Crystal record: KRbFe4As4 (Cmmm)

This crystal was built from CsRbFe4As4 (Cmmm; itself made from RbFe2As2 by substitution) by replacing Cs by K.

How was it computed?
Structure relaxed by PBE in a DFT program. Relaxed separately: the machine-learned potential SevenNet-l3i5.

Computing times, on virtual CPUs of a shared Intel Xeon (Granite Rapids) server
Method | k-points | One run
PBE | 7×7×7 | 2.9 min on 2 CPUs
SevenNet-l3i5 | n/a | under 1 s on 1 CPU
One run is the wall time to compute the 10-atom cell from scratch, at fixed geometry with those k-points, plus any analysis of its bands, orbitals and charges, which differs between methods.

The density of states is a broadened average over interpolated bands, and can be 20% or more from the value at the Fermi level itself. Bulk KRbFe4As4 was computed with parallel spins. At its relaxed geometry under PBE, the lower of two antiparallel starts ends within 15 meV per magnetic atom, so the true order is left open.

Where are the atoms?
data_KRbFe4As4
_symmetry_space_group_name_H-M 'Cmmm'
_symmetry_Int_Tables_number 65
_cell_length_a 5.281
_cell_length_b 14.63
_cell_length_c 5.281
_cell_angle_alpha 90
_cell_angle_beta 90
_cell_angle_gamma 90
loop_
_atom_site_label
_atom_site_fract_x
_atom_site_fract_y
_atom_site_fract_z
Fe1 0.25 0.25 0.2499
As1 0 0.3466 0
As2 0 0.1534 0.5
Rb1 0 0 0
K1 0 0.5 0.5

What does the calculation predict?
Formation energy (eV/atom): PBE gives −0.283, SevenNet-l3i5 gives −0.328
Spin moment per atom (μB): PBE gives 0.33
Volume per atom (Å³): PBE gives 20.40, SevenNet-l3i5 gives 20.50
Bulk modulus (GPa): SevenNet-l3i5 gives 48
Density of states at E_F (states/eV per atom): PBE gives 0.88

It has no band gap in PBE, and the states at the Fermi level are mainly Fe d.

What is known of its stability?
At 0 K, SevenNet-l3i5 finds no imaginary vibration in a supercell of 80 atoms.